NaCaCdAs (F-43m)

NaCaCdAs was built from NaCaCdBi (F-43m) by replacing Bi by As.

We optimised the atoms and lattice with plane-wave HSE06 in VASP, keeping the symmetry. For comparison we relaxed it with r2SCAN (VASP), the machine-learned potential PET-OMAD-S and SCAN+rVV10 (VASP).

Computing times, on virtual CPUs of a shared Intel Xeon server
Method | k-points | One run
HSE06 (VASP) | 4×4×4 | not given
r2SCAN (VASP) | 6×6×6 | not given
SCAN+rVV10 (VASP) | 6×6×6 | not given
MS2 (GPAW) | 6×6×6 | 58 s on 2 CPUs
HSEsol (VASP) | 3×3×3 | not given
PET-OMAD-S | n/a | under 1 s on 1 CPU
One run is the wall time to compute the 4-atom cell from scratch, at fixed geometry with those k-points, plus any analysis of its bands, orbitals and charges, which differs between methods. Semilocal runs correct the energies, forces and stresses of HSE06 (VASP) and HSEsol (VASP) for a coarse k-mesh, and a single run's time leaves them out.

SCAN+rVV10 is the meta-GGA SCAN with nonlocal correlation for dispersion forces. SCAN+rVV10 typically makes a semiconductor's gap 0.8 eV too narrow. A review of the runs doubts the band gap from HSE06 (VASP) and HSEsol (VASP), as the k-points may have missed a band edge, or a crossing of bands.

Cubic, F-43m (No. 216), with a = 7.327 Å
Na 4a (0, 0, 0)
Ca 4b (0, 0, 1/2)
Cd 4c (1/4, 1/4, 1/4)
As 4d (1/4, 1/4, 3/4)

Property | Method and value
Band gap (eV) | HSE06 gives 0.21, r2SCAN gives 0.13, SCAN+rVV10 gives 0.12
Formation energy (eV/atom) | HSE06 gives −0.502, r2SCAN gives −0.582, PET-OMAD-S gives −0.468, SCAN+rVV10 gives −0.564
Volume per atom (Å³) | HSE06 gives 24.59, r2SCAN gives 24.15, PET-OMAD-S gives 23.64, SCAN+rVV10 gives 23.70
Bulk modulus (GPa) | PET-OMAD-S gives 36
Shear modulus (GPa) | PET-OMAD-S gives 19
Debye temperature from elasticity (K) | PET-OMAD-S gives 239
Highest TO phonon at Γ (cm⁻¹) | PET-OMAD-S gives 181

The HSE06 gap is so narrow that the bands may be crossed or inverted.

At 0 K, PBEsol in the program VASP finds no imaginary vibration at the zone centre, though PET-OMAD-S finds a vibration that is very soft or unstable.